Relaxed structures: Sr2NiCuSb2

Biaxial strain was applied to Sr2NiCuSb2 in the (0001) plane. Positive strain is tensile. The atoms and the rest of the lattice relaxed, so that the only stress is the imposed one.

Sr2NiCuSb2 (P-6m2), relaxed in LDA (Quantum ESPRESSO):
{"group": "P-6m2", "cell": {"a": 4.321, "c": 8.885}, "sites": [["Cu", "1d", "1/3", "2/3", 0.5], ["Ni", "1a", 0, 0, 0], ["Sb", "1b", 0, 0, 0.5], ["Sb", "1c", "1/3", "2/3", 0], ["Sr", "2i", "2/3", "1/3", 0.2452]]}

Sr2NiCuSb2 (P-6m2), relaxed in r2SCAN+rVV10 (our DFT code):
{"group": "P-6m2", "cell": {"a": 4.39, "c": 9.112}, "sites": [["Cu", "1d", "1/3", "2/3", 0.5], ["Ni", "1a", 0, 0, 0], ["Sb", "1b", 0, 0, 0.5], ["Sb", "1c", "1/3", "2/3", 0], ["Sr", "2i", "2/3", "1/3", 0.2456]]}

Sr2NiCuSb2 (P-6m2), relaxed in HISS+SOC (our DFT code):
{"group": "P-6m2", "cell": {"a": 4.407, "c": 9.163}, "sites": [["Cu", "1d", "1/3", "2/3", 0.5], ["Ni", "1a", 0, 0, 0], ["Sb", "1b", 0, 0, 0.5], ["Sb", "1c", "1/3", "2/3", 0], ["Sr", "2i", "2/3", "1/3", 0.2437]]}

Sr2NiCuSb2 (P-6m2), -2.4% biaxial strain in the (0001) plane, relaxed in r2SCAN (our DFT code):
{"group": "P-6m2", "cell": {"a": 4.3, "c": 9.342}, "sites": [["Cu", "1d", "1/3", "2/3", 0.5], ["Ni", "1a", 0, 0, 0], ["Sb", "1b", 0, 0, 0.5], ["Sb", "1c", "1/3", "2/3", 0], ["Sr", "2i", "2/3", "1/3", 0.246]]}

Sr2NiCuSb2 (P-6m2), -2.4% biaxial strain in the (0001) plane, relaxed in PBEsol (our DFT code):
{"group": "P-6m2", "cell": {"a": 4.263, "c": 9.208}, "sites": [["Cu", "1d", "1/3", "2/3", 0.5], ["Ni", "1a", 0, 0, 0], ["Sb", "1b", 0, 0, 0.5], ["Sb", "1c", "1/3", "2/3", 0], ["Sr", "2i", "2/3", "1/3", 0.2457]]}

Sr2NiCuSb2 (P-6m2), -2.4% biaxial strain in the (0001) plane, relaxed in LDA (Quantum ESPRESSO):
{"group": "P-6m2", "cell": {"a": 4.218, "c": 9.06}, "sites": [["Cu", "1d", "1/3", "2/3", 0.5], ["Ni", "1a", 0, 0, 0], ["Sb", "1b", 0, 0, 0.5], ["Sb", "1c", "1/3", "2/3", 0], ["Sr", "2i", "2/3", "1/3", 0.2453]]}

Sr2NiCuSb2 (P-6m2), -2.4% biaxial strain in the (0001) plane, relaxed in r2SCAN+rVV10 (our DFT code):
{"group": "P-6m2", "cell": {"a": 4.284, "c": 9.271}, "sites": [["Cu", "1d", "1/3", "2/3", 0.5], ["Ni", "1a", 0, 0, 0], ["Sb", "1b", 0, 0, 0.5], ["Sb", "1c", "1/3", "2/3", 0], ["Sr", "2i", "2/3", "1/3", 0.2462]]}

Sr2NiCuSb2 (P-6m2), -2.4% biaxial strain in the (0001) plane, relaxed in HSE06 (our DFT code):
{"group": "P-6m2", "cell": {"a": 4.309, "c": 9.322}, "sites": [["Cu", "1d", "1/3", "2/3", 0.5], ["Ni", "1a", 0, 0, 0], ["Sb", "1b", 0, 0, 0.5], ["Sb", "1c", "1/3", "2/3", 0], ["Sr", "2i", "2/3", "1/3", 0.2444]]}

Sr2NiCuSb2 (P-6m2), -2.4% biaxial strain in the (0001) plane, relaxed in HISS+SOC (our DFT code):
{"group": "P-6m2", "cell": {"a": 4.301, "c": 9.294}, "sites": [["Cu", "1d", "1/3", "2/3", 0.5], ["Ni", "1a", 0, 0, 0], ["Sb", "1b", 0, 0, 0.5], ["Sb", "1c", "1/3", "2/3", 0], ["Sr", "2i", "2/3", "1/3", 0.2441]]}

Sr2NiCuSb2 (P-6m2), -1.2% biaxial strain in the (0001) plane, relaxed in r2SCAN (our DFT code):
{"group": "P-6m2", "cell": {"a": 4.353, "c": 9.267}, "sites": [["Cu", "1d", "1/3", "2/3", 0.5], ["Ni", "1a", 0, 0, 0], ["Sb", "1b", 0, 0, 0.5], ["Sb", "1c", "1/3", "2/3", 0], ["Sr", "2i", "2/3", "1/3", 0.2458]]}

Sr2NiCuSb2 (P-6m2), -1.2% biaxial strain in the (0001) plane, relaxed in PBEsol (our DFT code):
{"group": "P-6m2", "cell": {"a": 4.315, "c": 9.125}, "sites": [["Cu", "1d", "1/3", "2/3", 0.5], ["Ni", "1a", 0, 0, 0], ["Sb", "1b", 0, 0, 0.5], ["Sb", "1c", "1/3", "2/3", 0], ["Sr", "2i", "2/3", "1/3", 0.2456]]}

Sr2NiCuSb2 (P-6m2), -1.2% biaxial strain in the (0001) plane, relaxed in LDA (Quantum ESPRESSO):
{"group": "P-6m2", "cell": {"a": 4.269, "c": 8.974}, "sites": [["Cu", "1d", "1/3", "2/3", 0.5], ["Ni", "1a", 0, 0, 0], ["Sb", "1b", 0, 0, 0.5], ["Sb", "1c", "1/3", "2/3", 0], ["Sr", "2i", "2/3", "1/3", 0.2453]]}

Sr2NiCuSb2 (P-6m2), -1.2% biaxial strain in the (0001) plane, relaxed in r2SCAN+rVV10 (our DFT code):
{"group": "P-6m2", "cell": {"a": 4.337, "c": 9.194}, "sites": [["Cu", "1d", "1/3", "2/3", 0.5], ["Ni", "1a", 0, 0, 0], ["Sb", "1b", 0, 0, 0.5], ["Sb", "1c", "1/3", "2/3", 0], ["Sr", "2i", "2/3", "1/3", 0.246]]}

Sr2NiCuSb2 (P-6m2), -1.2% biaxial strain in the (0001) plane, relaxed in HSE06 (our DFT code):
{"group": "P-6m2", "cell": {"a": 4.361, "c": 9.254}, "sites": [["Cu", "1d", "1/3", "2/3", 0.5], ["Ni", "1a", 0, 0, 0], ["Sb", "1b", 0, 0, 0.5], ["Sb", "1c", "1/3", "2/3", 0], ["Sr", "2i", "2/3", "1/3", 0.2442]]}

Sr2NiCuSb2 (P-6m2), -1.2% biaxial strain in the (0001) plane, relaxed in HISS+SOC (our DFT code):
{"group": "P-6m2", "cell": {"a": 4.354, "c": 9.229}, "sites": [["Cu", "1d", "1/3", "2/3", 0.5], ["Ni", "1a", 0, 0, 0], ["Sb", "1b", 0, 0, 0.5], ["Sb", "1c", "1/3", "2/3", 0], ["Sr", "2i", "2/3", "1/3", 0.2439]]}

Sr2NiCuSb2 (P-6m2), +1.2% biaxial strain in the (0001) plane, relaxed in r2SCAN (our DFT code):
{"group": "P-6m2", "cell": {"a": 4.459, "c": 9.113}, "sites": [["Cu", "1d", "1/3", "2/3", 0.5], ["Ni", "1a", 0, 0, 0], ["Sb", "1b", 0, 0, 0.5], ["Sb", "1c", "1/3", "2/3", 0], ["Sr", "2i", "2/3", "1/3", 0.245]]}

Sr2NiCuSb2 (P-6m2), +1.2% biaxial strain in the (0001) plane, relaxed in PBEsol (our DFT code):
{"group": "P-6m2", "cell": {"a": 4.42, "c": 8.955}, "sites": [["Cu", "1d", "1/3", "2/3", 0.5], ["Ni", "1a", 0, 0, 0], ["Sb", "1b", 0, 0, 0.5], ["Sb", "1c", "1/3", "2/3", 0], ["Sr", "2i", "2/3", "1/3", 0.2449]]}

Sr2NiCuSb2 (P-6m2), +1.2% biaxial strain in the (0001) plane, relaxed in LDA (Quantum ESPRESSO):
{"group": "P-6m2", "cell": {"a": 4.373, "c": 8.794}, "sites": [["Cu", "1d", "1/3", "2/3", 0.5], ["Ni", "1a", 0, 0, 0], ["Sb", "1b", 0, 0, 0.5], ["Sb", "1c", "1/3", "2/3", 0], ["Sr", "2i", "2/3", "1/3", 0.2451]]}

Sr2NiCuSb2 (P-6m2), +1.2% biaxial strain in the (0001) plane, relaxed in r2SCAN+rVV10 (our DFT code):
{"group": "P-6m2", "cell": {"a": 4.442, "c": 9.032}, "sites": [["Cu", "1d", "1/3", "2/3", 0.5], ["Ni", "1a", 0, 0, 0], ["Sb", "1b", 0, 0, 0.5], ["Sb", "1c", "1/3", "2/3", 0], ["Sr", "2i", "2/3", "1/3", 0.2452]]}

Sr2NiCuSb2 (P-6m2), +1.2% biaxial strain in the (0001) plane, relaxed in HSE06 (our DFT code):
{"group": "P-6m2", "cell": {"a": 4.467, "c": 9.119}, "sites": [["Cu", "1d", "1/3", "2/3", 0.5], ["Ni", "1a", 0, 0, 0], ["Sb", "1b", 0, 0, 0.5], ["Sb", "1c", "1/3", "2/3", 0], ["Sr", "2i", "2/3", "1/3", 0.2438]]}

Sr2NiCuSb2 (P-6m2), +1.2% biaxial strain in the (0001) plane, relaxed in HISS+SOC (our DFT code):
{"group": "P-6m2", "cell": {"a": 4.46, "c": 9.098}, "sites": [["Cu", "1d", "1/3", "2/3", 0.5], ["Ni", "1a", 0, 0, 0], ["Sb", "1b", 0, 0, 0.5], ["Sb", "1c", "1/3", "2/3", 0], ["Sr", "2i", "2/3", "1/3", 0.2435]]}

Sr2NiCuSb2 (P-6m2), +2.4% biaxial strain in the (0001) plane, relaxed in r2SCAN (our DFT code):
{"group": "P-6m2", "cell": {"a": 4.511, "c": 9.033}, "sites": [["Cu", "1d", "1/3", "2/3", 0.5], ["Ni", "1a", 0, 0, 0], ["Sb", "1b", 0, 0, 0.5], ["Sb", "1c", "1/3", "2/3", 0], ["Sr", "2i", "2/3", "1/3", 0.2448]]}

Sr2NiCuSb2 (P-6m2), +2.4% biaxial strain in the (0001) plane, relaxed in PBEsol (our DFT code):
{"group": "P-6m2", "cell": {"a": 4.473, "c": 8.868}, "sites": [["Cu", "1d", "1/3", "2/3", 0.5], ["Ni", "1a", 0, 0, 0], ["Sb", "1b", 0, 0, 0.5], ["Sb", "1c", "1/3", "2/3", 0], ["Sr", "2i", "2/3", "1/3", 0.2446]]}

Sr2NiCuSb2 (P-6m2), +2.4% biaxial strain in the (0001) plane, relaxed in LDA (Quantum ESPRESSO):
{"group": "P-6m2", "cell": {"a": 4.425, "c": 8.7}, "sites": [["Cu", "1d", "1/3", "2/3", 0.5], ["Ni", "1a", 0, 0, 0], ["Sb", "1b", 0, 0, 0.5], ["Sb", "1c", "1/3", "2/3", 0], ["Sr", "2i", "2/3", "1/3", 0.245]]}

Sr2NiCuSb2 (P-6m2), +2.4% biaxial strain in the (0001) plane, relaxed in r2SCAN+rVV10 (our DFT code):
{"group": "P-6m2", "cell": {"a": 4.495, "c": 8.948}, "sites": [["Cu", "1d", "1/3", "2/3", 0.5], ["Ni", "1a", 0, 0, 0], ["Sb", "1b", 0, 0, 0.5], ["Sb", "1c", "1/3", "2/3", 0], ["Sr", "2i", "2/3", "1/3", 0.2451]]}

Sr2NiCuSb2 (P-6m2), +2.4% biaxial strain in the (0001) plane, relaxed in HSE06 (our DFT code):
{"group": "P-6m2", "cell": {"a": 4.52, "c": 9.052}, "sites": [["Cu", "1d", "1/3", "2/3", 0.5], ["Ni", "1a", 0, 0, 0], ["Sb", "1b", 0, 0, 0.5], ["Sb", "1c", "1/3", "2/3", 0], ["Sr", "2i", "2/3", "1/3", 0.2437]]}

Sr2NiCuSb2 (P-6m2), +2.4% biaxial strain in the (0001) plane, relaxed in HISS+SOC (our DFT code):
{"group": "P-6m2", "cell": {"a": 4.513, "c": 9.033}, "sites": [["Cu", "1d", "1/3", "2/3", 0.5], ["Ni", "1a", 0, 0, 0], ["Sb", "1b", 0, 0, 0.5], ["Sb", "1c", "1/3", "2/3", 0], ["Sr", "2i", "2/3", "1/3", 0.2434]]}

Sr2NiCuSb2 (P-6m2), +2.4% biaxial strain in the (0001) plane, other dimensions held, relaxed in r2SCAN (our DFT code):
{"group": "P-6m2", "cell": {"a": 4.511, "c": 9.19}, "sites": [["Cu", "1d", "1/3", "2/3", 0.5], ["Ni", "1a", 0, 0, 0], ["Sb", "1b", 0, 0, 0.5], ["Sb", "1c", "1/3", "2/3", 0], ["Sr", "2i", "2/3", "1/3", 0.2446]]}

Sr2NiCuSb2 (P-6m2), +2.4% biaxial strain in the (0001) plane, other dimensions held, relaxed in PBEsol (our DFT code):
{"group": "P-6m2", "cell": {"a": 4.473, "c": 9.041}, "sites": [["Cu", "1d", "1/3", "2/3", 0.5], ["Ni", "1a", 0, 0, 0], ["Sb", "1b", 0, 0, 0.5], ["Sb", "1c", "1/3", "2/3", 0], ["Sr", "2i", "2/3", "1/3", 0.2445]]}

Sr2NiCuSb2 (P-6m2), +2.4% biaxial strain in the (0001) plane, other dimensions held, relaxed in LDA (Quantum ESPRESSO):
{"group": "P-6m2", "cell": {"a": 4.425, "c": 8.885}, "sites": [["Cu", "1d", "1/3", "2/3", 0.5], ["Ni", "1a", 0, 0, 0], ["Sb", "1b", 0, 0, 0.5], ["Sb", "1c", "1/3", "2/3", 0], ["Sr", "2i", "2/3", "1/3", 0.2447]]}

Sr2NiCuSb2 (P-6m2), +2.4% biaxial strain in the (0001) plane, other dimensions held, relaxed in r2SCAN+rVV10 (our DFT code):
{"group": "P-6m2", "cell": {"a": 4.495, "c": 9.114}, "sites": [["Cu", "1d", "1/3", "2/3", 0.5], ["Ni", "1a", 0, 0, 0], ["Sb", "1b", 0, 0, 0.5], ["Sb", "1c", "1/3", "2/3", 0], ["Sr", "2i", "2/3", "1/3", 0.2448]]}

Sr2NiCuSb2 (P-6m2), +2.4% biaxial strain in the (0001) plane, other dimensions held, relaxed in HSE06 (our DFT code):
{"group": "P-6m2", "cell": {"a": 4.52, "c": 9.185}, "sites": [["Cu", "1d", "1/3", "2/3", 0.5], ["Ni", "1a", 0, 0, 0], ["Sb", "1b", 0, 0, 0.5], ["Sb", "1c", "1/3", "2/3", 0], ["Sr", "2i", "2/3", "1/3", 0.2434]]}

Sr2NiCuSb2 (P-6m2), +2.4% biaxial strain in the (0001) plane, other dimensions held, relaxed in HISS+SOC (our DFT code):
{"group": "P-6m2", "cell": {"a": 4.513, "c": 9.165}, "sites": [["Cu", "1d", "1/3", "2/3", 0.5], ["Ni", "1a", 0, 0, 0], ["Sb", "1b", 0, 0, 0.5], ["Sb", "1c", "1/3", "2/3", 0], ["Sr", "2i", "2/3", "1/3", 0.243]]}
